Relaxed structures: ZnSe

In ZnSe, a fraction x of the Zn atoms was replaced by Be. Every composition used one cell of 8 atoms with 4 of these sites, and the atoms and the lattice relaxed.

BeZn3Se4 (P-43m), relaxed in LDA (VASP):
{"group": "P-43m", "cell": {"a": 5.458}, "sites": [["Be", "1a", 0, 0, 0], ["Se", "4e", 0.2367, 0.2367, 0.7633], ["Zn", "3c", 0, 0.5, 0.5]]}

BeZnSe2 (P-4m2), relaxed in PBEsol (Quantum ESPRESSO):
{"group": "P-4m2", "cell": {"a": 3.787, "c": 5.432}, "sites": [["Be", "1a", 0, 0, 0], ["Se", "2g", 0, 0.5, 0.2241], ["Zn", "1c", 0.5, 0.5, 0.5]]}

BeZnSe2 (P-4m2), relaxed in LDA (VASP):
{"group": "P-4m2", "cell": {"a": 3.759, "c": 5.384}, "sites": [["Be", "1a", 0, 0, 0], ["Se", "2g", 0, 0.5, 0.2246], ["Zn", "1c", 0.5, 0.5, 0.5]]}

Be3ZnSe4 (P-43m), relaxed in PBEsol (Quantum ESPRESSO):
{"group": "P-43m", "cell": {"a": 5.261}, "sites": [["Be", "3c", 0, 0.5, 0.5], ["Se", "4e", 0.2623, 0.2623, 0.7377], ["Zn", "1a", 0, 0, 0]]}

Be3ZnSe4 (P-43m), relaxed in LDA (VASP):
{"group": "P-43m", "cell": {"a": 5.22}, "sites": [["Be", "3c", 0, 0.5, 0.5], ["Se", "4e", 0.2622, 0.2622, 0.7378], ["Zn", "1a", 0, 0, 0]]}
